Orthorhombic AgCuHgSnSe4 from first principles

AgCuHgSnSe4 was derived from AgCuHgSnSe4 (I-4) by rearranging the Cu and Sn atoms into a pattern of space group Ama2.

We optimised the atoms and lattice with plane-wave r2SCAN in VASP, keeping the symmetry. We then ran the hybrid HSE06 (VASP) on the result. For comparison we relaxed it with PBEsol (VASP) and the machine-learned potential SevenNet-0.

Computing times, on virtual CPUs of a shared Intel Xeon server
Method | k-points | One run
r2SCAN (VASP) | 4×4×4 | not given
r2SCAN (GPAW) | 4×4×4 | 6.8 min on 8 CPUs
PBEsol (VASP) | 4×4×4 | not given
MS0 (VASP) | 4×4×4 | not given
HSE06 (VASP) | 4×4×4 | not given
SevenNet-0 | n/a | under 1 s on 1 CPU
One run is the wall time to compute the 16-atom cell from scratch, at fixed geometry with those k-points, plus any analysis of its bands, orbitals and charges, which differs between methods. HSE06 (VASP) takes its exact exchange from every second k-point along each axis.

HSE06 tends to make a metal's bands too wide and its moments too large, so a GGA is often nearer to measurement. The density of states is a broadened average over interpolated bands, and can be 20% or more from the value at the Fermi level itself.

The crystal is orthorhombic (Ama2). Its primitive cell in fractional coordinates:
a, b, c = 7.456, 7.456, 8.268 Å; α, β, γ = 90°, 90°, 67.19°
Cu 0.9954 0.4954 0.25
Cu 0.9954 0.4954 0.75
Sn 0.5055 0.0055 0.75
Sn 0.5055 0.0055 0.25
Se 0.9136 0.3889 0
Se 0.3705 0.8766 0.5
Se 0.3498 0.3813 0.252
Se 0.8813 0.8498 0.752
Se 0.8889 0.4136 0.5
Se 0.3766 0.8705 0
Se 0.8813 0.8498 0.248
Se 0.3498 0.3813 0.748
Ag 0.9752 0.0228 0
Ag 0.5228 0.4752 0.5
Hg 0.5617 0.4265 0
Hg 0.9265 0.0617 0.5

Method | Formation energy (eV/atom) | Volume per atom (Å³) | Bulk modulus (GPa) | Density of states within 0.4 eV of E_F (states/eV per atom)
r2SCAN | −0.255 | 26.48 | n/a | 0.25
HSE06 | n/a | n/a | n/a | 0.10
PBEsol | −0.183 | 25.73 | n/a | 0.31
SevenNet-0 | −0.238 | 27.28 | 39 | n/a

It has no band gap in r2SCAN, and the states at the Fermi level are mainly Se p and Cu d. It has none in HSE06 either.

At 0 K, SevenNet-0 finds no imaginary vibration at the zone centre. In r2SCAN another ordering, of space group C2, lies 46 meV/atom lower.